Relaxed structures: KSrHgSb

In KSrHgSb, every Sb atom was replaced by P, As or Bi. Each began in the structure of KSrHgSb, and the atoms and the lattice relaxed within its symmetry.

KSrHgSb (F-43m), relaxed in PBEsol (VASP):
{"group": "F-43m", "cell": {"a": 7.984}, "sites": [["Hg", "4c", 0.25, 0.25, 0.25], ["K", "4a", 0, 0, 0], ["Sb", "4d", 0.25, 0.25, 0.75], ["Sr", "4b", 0, 0, 0.5]]}

KSrHgSb (F-43m), relaxed in WC (GPAW):
{"group": "F-43m", "cell": {"a": 7.985}, "sites": [["Hg", "4c", 0.25, 0.25, 0.25], ["K", "4a", 0, 0, 0], ["Sb", "4d", 0.25, 0.25, 0.75], ["Sr", "4b", 0, 0, 0.5]]}

KSrHgSb (F-43m), relaxed in r2SCAN+D3(BJ) (GPAW):
{"group": "F-43m", "cell": {"a": 8.021}, "sites": [["Hg", "4c", 0.25, 0.25, 0.25], ["K", "4a", 0, 0, 0], ["Sb", "4d", 0.25, 0.25, 0.75], ["Sr", "4b", 0, 0, 0.5]]}

KSrHgP (F-43m), relaxed in PBEsol (VASP):
{"group": "F-43m", "cell": {"a": 7.593}, "sites": [["Hg", "4c", 0.25, 0.25, 0.25], ["K", "4a", 0, 0, 0], ["P", "4d", 0.25, 0.25, 0.75], ["Sr", "4b", 0, 0, 0.5]]}

KSrHgP (F-43m), relaxed in WC (GPAW):
{"group": "F-43m", "cell": {"a": 7.598}, "sites": [["Hg", "4c", 0.25, 0.25, 0.25], ["K", "4a", 0, 0, 0], ["P", "4d", 0.25, 0.25, 0.75], ["Sr", "4b", 0, 0, 0.5]]}

KSrHgP (F-43m), relaxed in r2SCAN+D3(BJ) (GPAW):
{"group": "F-43m", "cell": {"a": 7.625}, "sites": [["Hg", "4c", 0.25, 0.25, 0.25], ["K", "4a", 0, 0, 0], ["P", "4d", 0.25, 0.25, 0.75], ["Sr", "4b", 0, 0, 0.5]]}

KSrHgAs (F-43m), relaxed in PBEsol (VASP):
{"group": "F-43m", "cell": {"a": 7.704}, "sites": [["As", "4d", 0.25, 0.25, 0.75], ["Hg", "4c", 0.25, 0.25, 0.25], ["K", "4a", 0, 0, 0], ["Sr", "4b", 0, 0, 0.5]]}

KSrHgAs (F-43m), relaxed in WC (GPAW):
{"group": "F-43m", "cell": {"a": 7.709}, "sites": [["As", "4d", 0.25, 0.25, 0.75], ["Hg", "4c", 0.25, 0.25, 0.25], ["K", "4a", 0, 0, 0], ["Sr", "4b", 0, 0, 0.5]]}

KSrHgAs (F-43m), relaxed in r2SCAN+D3(BJ) (GPAW):
{"group": "F-43m", "cell": {"a": 7.73}, "sites": [["As", "4d", 0.25, 0.25, 0.75], ["Hg", "4c", 0.25, 0.25, 0.25], ["K", "4a", 0, 0, 0], ["Sr", "4b", 0, 0, 0.5]]}

KSrHgBi (F-43m), relaxed in PBEsol (VASP):
{"group": "F-43m", "cell": {"a": 8.08}, "sites": [["Bi", "4d", 0.25, 0.25, 0.75], ["Hg", "4c", 0.25, 0.25, 0.25], ["K", "4a", 0, 0, 0], ["Sr", "4b", 0, 0, 0.5]]}

KSrHgBi (F-43m), relaxed in WC (GPAW):
{"group": "F-43m", "cell": {"a": 8.085}, "sites": [["Bi", "4d", 0.25, 0.25, 0.75], ["Hg", "4c", 0.25, 0.25, 0.25], ["K", "4a", 0, 0, 0], ["Sr", "4b", 0, 0, 0.5]]}

KSrHgBi (F-43m), relaxed in r2SCAN+D3(BJ) (GPAW):
{"group": "F-43m", "cell": {"a": 8.12}, "sites": [["Bi", "4d", 0.25, 0.25, 0.75], ["Hg", "4c", 0.25, 0.25, 0.25], ["K", "4a", 0, 0, 0], ["Sr", "4b", 0, 0, 0.5]]}

KSrHgAs (F-43m), held on the lattice of KSrHgSb, relaxed in r2SCAN (VASP):
{"group": "F-43m", "cell": {"a": 8.103}, "sites": [["As", "4d", 0.25, 0.25, 0.75], ["Hg", "4c", 0.25, 0.25, 0.25], ["K", "4a", 0, 0, 0], ["Sr", "4b", 0, 0, 0.5]]}

KSrHgAs (F-43m), held on the lattice of KSrHgSb, relaxed in PBEsol (VASP):
{"group": "F-43m", "cell": {"a": 7.984}, "sites": [["As", "4d", 0.25, 0.25, 0.75], ["Hg", "4c", 0.25, 0.25, 0.25], ["K", "4a", 0, 0, 0], ["Sr", "4b", 0, 0, 0.5]]}

KSrHgAs (F-43m), held on the lattice of KSrHgSb, relaxed in WC (GPAW):
{"group": "F-43m", "cell": {"a": 7.985}, "sites": [["As", "4d", 0.25, 0.25, 0.75], ["Hg", "4c", 0.25, 0.25, 0.25], ["K", "4a", 0, 0, 0], ["Sr", "4b", 0, 0, 0.5]]}

KSrHgAs (F-43m), held on the lattice of KSrHgSb, relaxed in r2SCAN+D3(BJ) (GPAW):
{"group": "F-43m", "cell": {"a": 8.022}, "sites": [["As", "4d", 0.25, 0.25, 0.75], ["Hg", "4c", 0.25, 0.25, 0.25], ["K", "4a", 0, 0, 0], ["Sr", "4b", 0, 0, 0.5]]}
